Relaxed structures: SnSSe

A uniaxial stress strained SnSSe along [110]. Positive strain is tensile. Indices refer to the conventional cell of the ordered crystal (I41md). On the cubic axes of the simpler crystal in which S and Se aren't told apart, [110] is of the type <100>. The atoms and the rest of the lattice relaxed, so that the only stress is the imposed one.

SnSSe (I41md), relaxed in r2SCAN (our DFT code):
{"group": "I4_1md", "cell": {"a": 7.556, "c": 10.691}, "sites": [["S", "8b", 0, 0.263, 0.3717], ["Se", "8b", 0, 0.2544, 0.8757], ["Sn", "8b", 0, 0.2484, 0.1276]]}

SnSSe (I41md), relaxed in BLYP (VASP):
{"group": "I4_1md", "cell": {"a": 7.84, "c": 11.125}, "sites": [["S", "8b", 0, 0.2671, 0.3697], ["Se", "8b", 0, 0.2509, 0.878], ["Sn", "8b", 0, 0.2477, 0.1273]]}

SnSSe (I41md), +0.5% uniaxial strain along [110], relaxed in r2SCAN (our DFT code):
{"group": "Fdd2", "cell": {"a": 10.669, "b": 10.739, "c": 10.675}, "sites": [["S", "16b", 0.1187, 0.3822, 0.122], ["Se", "16b", 0.1226, 0.3764, 0.6254], ["Sn", "16b", 0.1241, 0.1242, 0.6276]]}

SnSSe (I41md), +0.5% uniaxial strain along [110], relaxed in PBEsol (our DFT code):
{"group": "Fdd2", "cell": {"a": 10.571, "b": 10.64, "c": 10.586}, "sites": [["S", "16b", 0.1201, 0.381, 0.1234], ["Se", "16b", 0.1204, 0.3784, 0.6238], ["Sn", "16b", 0.1244, 0.1245, 0.6277]]}

SnSSe (I41md), +0.5% uniaxial strain along [110], relaxed in BLYP (VASP):
{"group": "Fdd2", "cell": {"a": 11.071, "b": 11.141, "c": 11.108}, "sites": [["S", "16b", 0.1167, 0.3842, 0.1199], ["Se", "16b", 0.1243, 0.3747, 0.6278], ["Sn", "16b", 0.1238, 0.1239, 0.6273]]}

SnSSe (I41md), +1% uniaxial strain along [110], relaxed in r2SCAN (our DFT code):
{"group": "Fdd2", "cell": {"a": 10.652, "b": 10.792, "c": 10.66}, "sites": [["S", "16b", 0.119, 0.3829, 0.1222], ["Se", "16b", 0.1223, 0.3757, 0.6252], ["Sn", "16b", 0.1241, 0.1243, 0.6276]]}

SnSSe (I41md), +1% uniaxial strain along [110], relaxed in PBEsol (our DFT code):
{"group": "Fdd2", "cell": {"a": 10.555, "b": 10.693, "c": 10.571}, "sites": [["S", "16b", 0.1203, 0.3817, 0.1237], ["Se", "16b", 0.1202, 0.3776, 0.6236], ["Sn", "16b", 0.1244, 0.1245, 0.6277]]}

SnSSe (I41md), +1% uniaxial strain along [110], relaxed in BLYP (VASP):
{"group": "Fdd2", "cell": {"a": 11.053, "b": 11.196, "c": 11.091}, "sites": [["S", "16b", 0.1169, 0.3848, 0.1201], ["Se", "16b", 0.1241, 0.3741, 0.6276], ["Sn", "16b", 0.1238, 0.1239, 0.6273]]}

SnSSe (I41md), +1.5% uniaxial strain along [110], relaxed in r2SCAN (our DFT code):
{"group": "Fdd2", "cell": {"a": 10.637, "b": 10.846, "c": 10.645}, "sites": [["S", "16b", 0.1192, 0.3836, 0.1224], ["Se", "16b", 0.1221, 0.3749, 0.625], ["Sn", "16b", 0.1241, 0.1243, 0.6277]]}

SnSSe (I41md), +1.5% uniaxial strain along [110], relaxed in PBEsol (our DFT code):
{"group": "Fdd2", "cell": {"a": 10.539, "b": 10.745, "c": 10.556}, "sites": [["S", "16b", 0.1206, 0.3825, 0.1239], ["Se", "16b", 0.12, 0.3768, 0.6233], ["Sn", "16b", 0.1243, 0.1245, 0.6278]]}

SnSSe (I41md), +1.5% uniaxial strain along [110], relaxed in BLYP (VASP):
{"group": "Fdd2", "cell": {"a": 11.036, "b": 11.252, "c": 11.074}, "sites": [["S", "16b", 0.1172, 0.3854, 0.1203], ["Se", "16b", 0.1239, 0.3734, 0.6274], ["Sn", "16b", 0.1237, 0.124, 0.6273]]}

SnSSe (I41md), +1.5% uniaxial strain along [110], other dimensions held, relaxed in r2SCAN (our DFT code):
{"group": "Fdd2", "cell": {"a": 10.685, "b": 10.846, "c": 10.691}, "sites": [["S", "16b", 0.1185, 0.3835, 0.1218], ["Se", "16b", 0.1227, 0.375, 0.6256], ["Sn", "16b", 0.1241, 0.1242, 0.6276]]}

SnSSe (I41md), +1.5% uniaxial strain along [110], other dimensions held, relaxed in PBEsol (our DFT code):
{"group": "Fdd2", "cell": {"a": 10.587, "b": 10.745, "c": 10.601}, "sites": [["S", "16b", 0.1199, 0.3824, 0.1233], ["Se", "16b", 0.1207, 0.3769, 0.624], ["Sn", "16b", 0.1243, 0.1245, 0.6277]]}

SnSSe (I41md), +1.5% uniaxial strain along [110], other dimensions held, relaxed in BLYP (VASP):
{"group": "Fdd2", "cell": {"a": 11.085, "b": 11.252, "c": 11.126}, "sites": [["S", "16b", 0.1166, 0.3853, 0.1197], ["Se", "16b", 0.1245, 0.3734, 0.628], ["Sn", "16b", 0.1237, 0.1239, 0.6273]]}
